Relaxed structures: Pt2CuAl6

Films of Pt2CuAl6 with (100) faces were cut to different thicknesses. Each has the bulk's composition, and bare surfaces. Indices refer to the conventional cell of the ordered crystal (I4/mmm). On the cubic axes of the simpler crystal in which Cu and Pt aren't told apart, (100) is of the type {110}. The in-plane lattice was held at the bulk's, and all atoms relaxed.

The (100) surface of Pt2CuAl6 (I4/mmm), 4.2 Å film, relaxed in PBE:
18
Lattice="17.7675 0 0 0 4.1601 0 0 0 15.0801" pbc="T T F"
Cu 8.884 2.08 6.106
Al 7.515 0 6.315
Al 10.253 0 6.315
Al 4.185 0 6.649
Al 13.583 0 6.649
Al 1.344 0 6.787
Al 16.424 0 6.787
Pt 2.825 2.08 6.803
Pt 14.942 2.08 6.803
Pt 6.058 0 8.277
Pt 11.709 0 8.277
Al 7.54 2.08 8.293
Al 10.227 2.08 8.293
Al 4.699 2.08 8.431
Al 13.068 2.08 8.431
Al 1.369 2.08 8.765
Al 16.399 2.08 8.765
Cu 0 0 8.974

The (100) surface of Pt2CuAl6 (I4/mmm), 6.2 Å film, relaxed in PBE:
27
Lattice="17.7675 0 0 0 4.1601 0 0 0 17.1601" pbc="T T F"
Al 1.417 0 6.521
Al 16.35 0 6.521
Cu 8.884 2.08 6.524
Al 4.317 0 6.583
Al 7.475 0 6.596
Al 10.293 0 6.596
Al 13.45 0 6.583
Pt 2.902 2.08 6.564
Pt 14.865 2.08 6.564
Cu 0 0 8.58
Pt 5.898 0 8.58
Pt 11.869 0 8.58
Al 1.418 2.08 8.58
Al 4.398 2.08 8.58
Al 7.44 2.08 8.58
Al 10.328 2.08 8.58
Al 13.369 2.08 8.58
Al 16.349 2.08 8.58
Al 1.417 0 10.639
Al 4.317 0 10.577
Al 7.475 0 10.564
Al 10.293 0 10.564
Al 13.45 0 10.577
Al 16.35 0 10.639
Pt 2.902 2.08 10.596
Cu 8.884 2.08 10.636
Pt 14.865 2.08 10.596

The (100) surface of Pt2CuAl6 (I4/mmm), 8.3 Å film, relaxed in PBE:
36
Lattice="17.7675 0 0 0 4.1601 0 0 0 19.2402" pbc="T T F"
Cu 8.884 2.08 6.472
Al 1.379 0 6.57
Al 4.229 0 6.614
Al 7.526 0 6.551
Al 10.241 0 6.551
Al 13.538 0 6.614
Al 16.389 0 6.57
Pt 2.842 2.08 6.611
Pt 14.925 2.08 6.611
Pt 5.913 0 8.486
Pt 11.854 0 8.486
Al 7.434 2.08 8.515
Al 10.333 2.08 8.515
Al 4.397 2.08 8.607
Al 13.37 2.08 8.607
Cu 0 0 8.685
Al 1.428 2.08 8.668
Al 16.34 2.08 8.668
Al 4.486 0 10.633
Al 7.456 0 10.572
Al 10.311 0 10.572
Al 13.281 0 10.633
Cu 8.884 2.08 10.555
Al 1.449 0 10.726
Al 16.318 0 10.726
Pt 2.971 2.08 10.754
Pt 14.797 2.08 10.754
Pt 6.042 0 12.63
Pt 11.726 0 12.63
Al 4.654 2.08 12.626
Al 13.113 2.08 12.626
Al 1.358 2.08 12.689
Al 7.505 2.08 12.671
Al 10.263 2.08 12.671
Al 16.41 2.08 12.689
Cu 0 0 12.768
